Crystal record: Ta2B (R3m)

Ta2B was modelled from Zr2B (R3m) by replacing Zr by Ta.

Method
Our DFT code relaxed the cell in r2SCAN, with our DFT code's soft PAW datasets, plane waves to 500 eV, Gaussian smearing of 0.1 eV. A copy was also relaxed with PBEsol (our DFT code).

Computing times, on virtual CPUs of a shared AMD EPYC server
Method | k-points | One run
r2SCAN (our DFT code) | 14×14×14 | 2.3 min on 1 CPU
PBEsol (our DFT code) | 14×14×14 | 94 s on 1 CPU
MS-B86bl (VASP) | 14×14×14 | not given
SCAN (VASP) | 14×14×14 | not given
HSE06 (our DFT code) | 11×11×11 | 69 s on 12 CPUs
HSE12s (our DFT code) | 11×11×11 | 86 s on 12 CPUs
One run is the wall time to compute the 6-atom cell from scratch, at fixed geometry with those k-points, plus any analysis of its bands, orbitals and charges, which differs between methods.

A machine-learned potential finds that this structure, once disturbed, distorts and gains at least 88 meV per atom. The plasma energy is the unscreened one, from the bands' slopes on the Fermi surface, which was sampled on a fine grid of its own, and not on the k-mesh. It is not the plasmon's energy, which is shifted by transitions between bands. Among metals that have been measured, Drude fits to optical data mostly come within 10% of such values for simple and noble metals. They are up to about 40% lower for transition metals and their compounds, and lower still for strongly correlated ones. The mean over directions is a root mean square, and can be far from the value in any one direction: here the values in the basal plane and along c differ by a factor of up to 2.7. Spin-orbit coupling can matter with Ta: in tests on metals with 5d elements, it lowered the plasma energy by 5% typically and 17% at most. The product ρλ of resistivity and mean free path follows from the Fermi surface alone, which was sampled on a fine grid of its own, and not on the k-mesh. It assumes one mean free path λ for all electrons, and gives neither ρ nor λ by itself. The smaller it is, the less resistivity a thin film's or wire's surfaces add. As a guide to real films it is rough: among metals that have been measured, fits to resistivity against thickness match it for some, and are larger for most, at times tenfold. The mean over directions is a harmonic one, and can be far from the value in any one direction: here the values in the basal plane and along c differ by a factor of up to 5.7. Spin-orbit coupling can matter with Ta: in tests on W and Pt, it raised ρλ by 10 to 25%.

Structure
The crystal is trigonal (R3m). Its primitive cell in JSON:
{"lattice_angstrom": [[1.5072, 2.6105, 0.0], [-1.5072, 2.6105, 0.0], [0.0, -1.7403, 10.6953]], "species": ["B", "B", "Ta", "Ta", "Ta", "Ta"], "fractional": [[0.6169, 0.6169, 0.8508], [0.2834, 0.2834, 0.8501], [0.0016, 0.0016, 0.0049], [0.8985, 0.8985, 0.6956], [0.7451, 0.7451, 0.2353], [0.488, 0.488, 0.4641]]}

Properties
Formation energy (eV/atom): r2SCAN gives −0.323, PBEsol gives −0.314
Volume per atom (Å³): r2SCAN gives 14.03, PBEsol gives 13.82
Drude plasma energy (mean over directions), in eV: r2SCAN gives 3.77, PBEsol gives 3.80
Resistivity times mean free path, ρλ (mean over directions), in 10⁻¹⁶ Ω m²: r2SCAN gives 14.2, PBEsol gives 13.6

It has no band gap in r2SCAN, and the states at the Fermi level are mainly Ta d. It has none in HSE06 or HSE12s either.

Stability
At 0 K, PBEsol finds it unstable, with imaginary vibration at the zone centre (down to 45i cm⁻¹).